Computed properties of LaRh2Pd4 (I4/mmm)

LaRh2Pd4 was derived from LaRh2Cu4 (I4/mmm) by replacing Cu by Pd.

r2SCAN: meta-GGA DFT (our DFT code), gave the structure
HSE06: hybrid DFT (our DFT code), relaxed for itself
PBEsol: plane-wave DFT (our DFT code), relaxed for itself

Computing times, on virtual CPUs of a shared AMD EPYC server
Method | k-points | One run
r2SCAN (our DFT code) | 9×9×9 | 43 s on 1 CPU
PBEsol (our DFT code) | 9×9×9 | 37 s on 1 CPU
r2SCAN-L (VASP) | 9×9×9 | not given
r2SCAN+SOC (our DFT code) | 9×9×9 | 89 s on 2 CPUs
HSE06 (our DFT code) | 7×7×7 | 52 s on 6 CPUs
One run is the wall time to compute the 7-atom cell from scratch, at fixed geometry with those k-points, plus any analysis of its bands, orbitals and charges, which differs between methods.

The resistivity is only the part that phonons cause in a perfect, ordered crystal, by the Boltzmann equation with harmonic phonons and no thermal expansion. In tests, half of 74 compounds measured 1.1 to 2 times r2SCAN's value, or 1.2 to 2.1 times PBEsol's, in part from their defects. A quarter measured more, carbides often several times as much, and a few about a third less than was computed. The mean over directions is the inverse of the mean conductivity, and is near a polycrystal's value. HSE06 tends to make a metal's bands too wide and its moments too large, so a GGA is often nearer to measurement. The density of states is a broadened average over interpolated bands, and can be 20% or more from the value at the Fermi level itself.

Property | r2SCAN | HSE06 | PBEsol
Formation energy (eV/atom) | −0.410 | −0.478 | −0.365
Volume per atom (Å³) | 17.05 | 16.98 | 16.60
Resistivity from phonons at 300 K (mean over directions), in μΩ cm | 16.5 | n/a | 17.3
Bulk modulus (GPa) | n/a | 156 | 174
Density of states at E_F (states/eV per atom) | 0.93 | 0.62 | 0.98

It has no band gap in r2SCAN, and the states at the Fermi level are mainly Rh d and Pd d. It has none in HSE06 either.

At 0 K, r2SCAN finds no imaginary vibration in a supercell of 56 atoms.

data_LaRh2Pd4
_symmetry_space_group_name_H-M 'I4/mmm'
_symmetry_Int_Tables_number 139
_cell_length_a 6.74
_cell_length_b 6.74
_cell_length_c 5.253
_cell_angle_alpha 90
_cell_angle_beta 90
_cell_angle_gamma 90
loop_
_atom_site_label
_atom_site_fract_x
_atom_site_fract_y
_atom_site_fract_z
Pd1 0.297 0.297 0
Rh1 0 0.5 0.25
La1 0 0 0